KYCu2O4 (Amm2)

The starting structure is that of SrCuO2 (Cmcm), with Sr replaced by equal parts of K and Y in one ordered arrangement.

VASP relaxed the cell in PBEsol, with PBE PAW potentials (O, K_sv, Cu, Y_sv), a 520 eV cutoff, Gaussian smearing of 0.1 eV. A copy was also relaxed with the machine-learned potential SevenNet-0.

Computing times, on virtual CPUs of a shared server
Method | k-points | One run
PBEsol (VASP) | 10×10×10 | 3.7 min on 12 CPUs
TPSS (VASP) | 10×10×10 | 18 min on 16 CPUs
SevenNet-0 | n/a | under 1 s on 1 CPU
One run is the wall time to compute the 8-atom cell from scratch, at fixed geometry with those k-points, plus any analysis of its bands, orbitals and charges, which differs between methods.

A machine-learned potential finds that this structure, once disturbed, distorts and gains at least 82 meV per atom. The density of states is a broadened average over interpolated bands, and can be 20% or more from the value at the Fermi level itself. PBEsol often misses the gap of magnetic compounds like this one. The spins were started parallel, and another order may lie lower.

The crystal is orthorhombic (Amm2). Its primitive cell in POSCAR format:
KYCu2O4
1.0
0 -3.4611 0
3.8365 0 0
0 1.7305 7.9374
O K Cu Y
4 1 2 1
Direct
0.822 0.5 0.6439
0.1942 0 0.3884
0.9347 0 0.8694
0.0522 0.5 0.1043
0.6663 0.5 0.3326
0.0684 0 0.1367
0.9382 0.5 0.8765
0.324 0 0.6481

Formation energy (eV/atom): PBEsol gives −1.575, SevenNet-0 gives −1.527
Spin moment per atom (μB): PBEsol gives 0.03
Volume per atom (Å³): PBEsol gives 13.17, SevenNet-0 gives 13.81
Density of states at E_F (states/eV per atom): PBEsol gives 0.26

It has no band gap in PBEsol, and the states at the Fermi level are mainly Cu d and O p. With 14×13×14 k-points in place of 10×10×10, PBEsol gives a spin moment per atom of 0.00 μB.

At 0 K, SevenNet-0 finds it unstable, with imaginary vibration at the zone centre (down to 148i cm⁻¹).